Relaxed structures: Ta2VN3

One point defect at a time was put into Ta2VN3: V vacancy (3-fold site); V vacancy (6-fold site); Ta vacancy (site 4 of 4). The perfect cell has 36 atoms. Its lattice was held, and the atoms relaxed.

A neutral V vacancy (3-fold site) in Ta2VN3 (P3), 36-atom cell, relaxed in PBE:
{"group": "R3", "cell": {"a": 8.902, "c": 17.144}, "sites": [["N", "9b", 0.2011, 0.7945, 0.9973], ["N", "9b", 0.2011, 0.7958, 0.3324], ["N", "9b", 0.2014, 0.795, 0.8348], ["N", "9b", 0.2018, 0.7958, 0.6662], ["N", "9b", 0.2044, 0.7925, 0.1678], ["N", "9b", 0.2058, 0.7912, 0.5018], ["Ta", "3a", 0, 0, 0.335], ["Ta", "3a", 0, 0, 0.666], ["Ta", "3a", 0, 0, 0.9992], ["Ta", "9b", 0.0005, 0.3346, 0.418], ["Ta", "9b", 0.0005, 0.6656, 0.4188], ["Ta", "9b", 0.0016, 0.3334, 0.915], ["V", "3a", 0, 0, 0.4976], ["V", "3a", 0, 0, 0.8347], ["V", "9b", 0, 0.6689, 0.9153]]}

A neutral V vacancy (6-fold site) in Ta2VN3 (P3), 36-atom cell, relaxed in PBE:
{"group": "R3", "cell": {"a": 8.902, "c": 17.144}, "sites": [["N", "9b", 0.1967, 0.7385, 0.0021], ["N", "9b", 0.2004, 0.1264, 0.9996], ["N", "9b", 0.2015, 0.1288, 0.6637], ["N", "9b", 0.2046, 0.1228, 0.8351], ["N", "9b", 0.205, 0.753, 0.8323], ["N", "9b", 0.2076, 0.7492, 0.168], ["Ta", "3a", 0, 0, 0.0903], ["Ta", "3a", 0, 0, 0.414], ["Ta", "3a", 0, 0, 0.7504], ["Ta", "9b", 0.0015, 0.6708, 0.7508], ["Ta", "9b", 0.0033, 0.3344, 0.0014], ["Ta", "9b", 0.0053, 0.6714, 0.9158], ["V", "3a", 0, 0, 0.5808], ["V", "3a", 0, 0, 0.9176], ["V", "9b", 0.0004, 0.3315, 0.8304]]}

A neutral Ta vacancy (site 4 of 4) in Ta2VN3 (P3), 36-atom cell, relaxed in PBE:
{"group": "R3", "cell": {"a": 8.902, "c": 17.144}, "sites": [["N", "9b", 0.193, 0.4551, 0.3335], ["N", "9b", 0.2008, 0.4621, 0.6635], ["N", "9b", 0.2023, 0.4491, 0.1676], ["N", "9b", 0.203, 0.0754, 0.3344], ["N", "9b", 0.2051, 0.4558, 0.5001], ["N", "9b", 0.2076, 0.0827, 0.1686], ["Ta", "3a", 0, 0, 0.0835], ["Ta", "3a", 0, 0, 0.2518], ["Ta", "3a", 0, 0, 0.4277], ["Ta", "3a", 0, 0, 0.7423], ["Ta", "3a", 0, 0, 0.9129], ["Ta", "9b", 0.0014, 0.331, 0.0847], ["Ta", "9b", 0.0055, 0.669, 0.3342], ["V", "9b", 0.0005, 0.6644, 0.8304], ["V", "9b", 0.0013, 0.3409, 0.916]]}
